Relaxed structures: Ge3Si3N8

Biaxial strain was applied to Ge3Si3N8 in the (001) plane. Positive strain is tensile. Indices refer to the conventional cell of the ordered crystal (Cc). On the hexagonal axes of the simpler crystal in which Si and Ge aren't told apart, (001) is of the type {0001}. The atoms and the rest of the lattice relaxed, so that the only stress is the imposed one.

Ge3Si3N8 (Cc), -1.2% biaxial strain in the (001) plane, relaxed in PBE (Quantum ESPRESSO):
{"group": "Cc", "cell": {"a": 7.956, "b": 13.74, "c": 5.874, "beta": 90.79}, "sites": [["Ge", "4a", 0.0333, 0.4604, 0.1958], ["Ge", "4a", 0.1718, 0.2547, 0.1972], ["Ge", "4a", 0.2096, 0.0425, 0.9865], ["N", "4a", 0.1424, 0.4723, 0.473], ["N", "4a", 0.1439, 0.1941, 0.4804], ["N", "4a", 0.2188, 0.1756, 0.9534], ["N", "4a", 0.3225, 0.0102, 0.2469], ["N", "4a", 0.3418, 0.347, 0.2355], ["N", "4a", 0.3496, 0.3409, 0.7327], ["N", "4a", 0.4886, 0.168, 0.6288], ["N", "4a", 0.4926, 0.4975, 0.9911], ["Si", "4a", 0.2944, 0.2175, 0.6947], ["Si", "4a", 0.3351, 0.4154, 0.4896], ["Si", "4a", 0.4557, 0.3728, 0.9905]]}

Ge3Si3N8 (Cc), +1.2% biaxial strain in the (001) plane, relaxed in PBE (Quantum ESPRESSO):
{"group": "Cc", "cell": {"a": 8.149, "b": 14.073, "c": 5.792, "beta": 90.86}, "sites": [["Ge", "4a", 0.2931, 0.4557, 0.5128], ["Ge", "4a", 0.3285, 0.2434, 0.3032], ["Ge", "4a", 0.4692, 0.0412, 0.3057], ["N", "4a", 0.0079, 0.0024, 0.5092], ["N", "4a", 0.011, 0.3316, 0.8682], ["N", "4a", 0.1475, 0.1601, 0.7694], ["N", "4a", 0.1609, 0.1514, 0.2665], ["N", "4a", 0.179, 0.4943, 0.2557], ["N", "4a", 0.2795, 0.3243, 0.5438], ["N", "4a", 0.3551, 0.3066, 0.0187], ["N", "4a", 0.3577, 0.0274, 0.0258], ["Si", "4a", 0.0415, 0.1267, 0.5096], ["Si", "4a", 0.1663, 0.0829, 0.01], ["Si", "4a", 0.2027, 0.2825, 0.8055]]}

Ge3Si3N8 (Cc), +2.4% biaxial strain in the (001) plane, relaxed in PBE (Quantum ESPRESSO):
{"group": "Cc", "cell": {"a": 8.246, "b": 14.24, "c": 5.756, "beta": 90.89}, "sites": [["Ge", "4a", 0.2941, 0.455, 0.5125], ["Ge", "4a", 0.3288, 0.2425, 0.3033], ["Ge", "4a", 0.4701, 0.0419, 0.3062], ["N", "4a", 0.0081, 0.0024, 0.5093], ["N", "4a", 0.0108, 0.3315, 0.8666], ["N", "4a", 0.1461, 0.1606, 0.7704], ["N", "4a", 0.1623, 0.1506, 0.2676], ["N", "4a", 0.1796, 0.4964, 0.2573], ["N", "4a", 0.2786, 0.3242, 0.5423], ["N", "4a", 0.3548, 0.3068, 0.0182], ["N", "4a", 0.3577, 0.0274, 0.025], ["Si", "4a", 0.0405, 0.1265, 0.5097], ["Si", "4a", 0.1669, 0.0822, 0.0099], ["Si", "4a", 0.2015, 0.2825, 0.8055]]}

Ge3Si3N8 (Cc), +2.4% biaxial strain in the (001) plane, other dimensions held, relaxed in PBE (Quantum ESPRESSO):
{"group": "Cc", "cell": {"a": 8.246, "b": 14.24, "c": 5.831, "beta": 90.84}, "sites": [["Ge", "4a", 0.2936, 0.4555, 0.5142], ["Ge", "4a", 0.3285, 0.2431, 0.3021], ["Ge", "4a", 0.4692, 0.0415, 0.3048], ["N", "4a", 0.0082, 0.0023, 0.5104], ["N", "4a", 0.0107, 0.3315, 0.8628], ["N", "4a", 0.146, 0.1603, 0.7708], ["N", "4a", 0.1622, 0.1504, 0.2681], ["N", "4a", 0.1802, 0.4968, 0.2597], ["N", "4a", 0.2792, 0.3241, 0.5425], ["N", "4a", 0.3546, 0.3068, 0.0177], ["N", "4a", 0.3577, 0.0272, 0.0252], ["Si", "4a", 0.0411, 0.1265, 0.5104], ["Si", "4a", 0.1666, 0.0825, 0.0107], ["Si", "4a", 0.2022, 0.2825, 0.8042]]}
